Triclinic Cu4Sn2S2TeSe3 from first principles

This crystal was modelled from Cu2SnSSe2 (Cmc21) by replacing 25% of the Se by Te in an ordered pattern.

The geometry is from r2SCAN (500 eV cutoff). Values from the hybrid HSE06 and PBEsol follow a separate relaxation.

Computing times, on virtual CPUs of a shared Intel Xeon server
Method | k-points | One run
r2SCAN | 5×5×5 | 6.8 min on 2 CPUs
PBEsol | 5×5×5 | 3.8 min on 2 CPUs
HSE06 | 5×5×5 | 3.2 min on 16 CPUs
One run is the wall time to compute the 12-atom cell from scratch, at fixed geometry with those k-points, plus any analysis of its bands, orbitals and charges, which differs between methods.

Spin-orbit coupling is left out of the properties listed below, though the crystal holds Te. The formation energy's elemental references include the S8 molecule.

Triclinic, P1 (No. 1), with a = 6.625 Å, b = 6.914 Å, c = 6.938 Å, α = 119.7°, β = 90.1°, γ = 90.0°
S (0.886, 0.674, 0.996), (0.387, 0.319, 0.999)
Cu (0.978, 0.985, 0.318), (0.507, 0.012, 0.696), (0.003, 0.667, 0.682), (0.507, 0.348, 0.317)
Te (0.363, 0.024, 0.356)
Se (0.868, 0.981, 0.654), (0.367, 0.667, 0.643), (0.867, 0.339, 0.354)
Sn (0.500, 0.661, 0.983), (0.999, 0.324, 0.001)

Band gap (eV): r2SCAN gives 0.03, HSE06 gives 0.56, PBEsol gives 0.00
Formation energy (eV/atom): r2SCAN gives −0.315, HSE06 gives −0.358, PBEsol gives −0.240
Volume per atom (Å³): r2SCAN gives 23.00, HSE06 gives 23.34, PBEsol gives 22.47
Harmonic-mean electron mass (m_e): HSE06 gives 0.091
Harmonic-mean hole mass (m_e): HSE06 gives 0.28

The r2SCAN gap is so narrow that the bands may be crossed or inverted.

At 0 K, r2SCAN finds no imaginary vibration at the zone centre. Its r2SCAN energy of mixing from Cu2SnSSe2 and Cu2SnSTe2 in the Cmc21 structure is +6 meV/atom.